Relaxed structures: RhZnSn

One point defect at a time was put into RhZnSn: Rh-on-Zn antisite; Zn interstitial. The perfect cell has 24 atoms. Its lattice was held, and the atoms relaxed.

RhZnSn (F-43m), relaxed in r2SCAN+SOC:
{"group": "F-43m", "cell": {"a": 6.076}, "sites": [["Rh", "4a", 0, 0, 0], ["Sn", "4c", 0.25, 0.25, 0.25], ["Zn", "4d", 0.25, 0.25, 0.75]]}

A neutral Rh-on-Zn antisite in RhZnSn (F-43m), 24-atom cell, relaxed in r2SCAN:
{"group": "F-43m", "cell": {"a": 12.153}, "sites": [["Rh", "4d", 0.25, 0.25, 0.75], ["Rh", "16e", 0.1243, 0.1243, 0.6243], ["Rh", "16e", 0.126, 0.126, 0.126], ["Sn", "4a", 0, 0, 0], ["Sn", "4b", 0, 0, 0.5], ["Sn", "24g", 0.0036, 0.25, 0.75], ["Zn", "4c", 0.25, 0.25, 0.25], ["Zn", "24f", 0, 0, 0.2501]]}

A neutral Rh-on-Zn antisite in RhZnSn (F-43m), 24-atom cell, relaxed in PBEsol:
{"group": "F-43m", "cell": {"a": 12.099}, "sites": [["Rh", "4d", 0.25, 0.25, 0.75], ["Rh", "16e", 0.1241, 0.1241, 0.6241], ["Rh", "16e", 0.1261, 0.1261, 0.1261], ["Sn", "4a", 0, 0, 0], ["Sn", "4b", 0, 0, 0.5], ["Sn", "24g", 0.0038, 0.25, 0.75], ["Zn", "4c", 0.25, 0.25, 0.25], ["Zn", "24f", 0, 0, 0.25]]}

A neutral Rh-on-Zn antisite in RhZnSn (F-43m), 24-atom cell, relaxed in r2SCAN+SOC:
{"group": "F-43m", "cell": {"a": 12.151}, "sites": [["Rh", "4d", 0.25, 0.25, 0.75], ["Rh", "16e", 0.1243, 0.1243, 0.6243], ["Rh", "16e", 0.126, 0.126, 0.126], ["Sn", "4a", 0, 0, 0], ["Sn", "4b", 0, 0, 0.5], ["Sn", "24g", 0.0035, 0.25, 0.75], ["Zn", "4c", 0.25, 0.25, 0.25], ["Zn", "24f", 0, 0, 0.2501]]}

A neutral Zn interstitial in RhZnSn (F-43m), 24-atom cell, relaxed in r2SCAN:
{"group": "F-43m", "cell": {"a": 12.153}, "sites": [["Rh", "4a", 0, 0, 0], ["Rh", "4b", 0, 0, 0.5], ["Rh", "24g", 0.0105, 0.25, 0.75], ["Sn", "16e", 0.1182, 0.1182, 0.8818], ["Sn", "16e", 0.1281, 0.1281, 0.3719], ["Zn", "4d", 0.25, 0.25, 0.75], ["Zn", "16e", 0.1188, 0.1188, 0.6188], ["Zn", "16e", 0.1292, 0.1292, 0.1292]]}

A neutral Zn interstitial in RhZnSn (F-43m), 24-atom cell, relaxed in PBEsol:
{"group": "F-43m", "cell": {"a": 12.099}, "sites": [["Rh", "4a", 0, 0, 0], ["Rh", "4b", 0, 0, 0.5], ["Rh", "24g", 0.0105, 0.25, 0.75], ["Sn", "16e", 0.1183, 0.1183, 0.8817], ["Sn", "16e", 0.128, 0.128, 0.372], ["Zn", "4d", 0.25, 0.25, 0.75], ["Zn", "16e", 0.119, 0.119, 0.619], ["Zn", "16e", 0.129, 0.129, 0.129]]}

A neutral Zn interstitial in RhZnSn (F-43m), 24-atom cell, relaxed in r2SCAN+SOC:
{"group": "F-43m", "cell": {"a": 12.151}, "sites": [["Rh", "4a", 0, 0, 0], ["Rh", "4b", 0, 0, 0.5], ["Rh", "24g", 0.0106, 0.25, 0.75], ["Sn", "16e", 0.1182, 0.1182, 0.8818], ["Sn", "16e", 0.1281, 0.1281, 0.3719], ["Zn", "4d", 0.25, 0.25, 0.75], ["Zn", "16e", 0.1188, 0.1188, 0.6188], ["Zn", "16e", 0.1292, 0.1292, 0.1292]]}
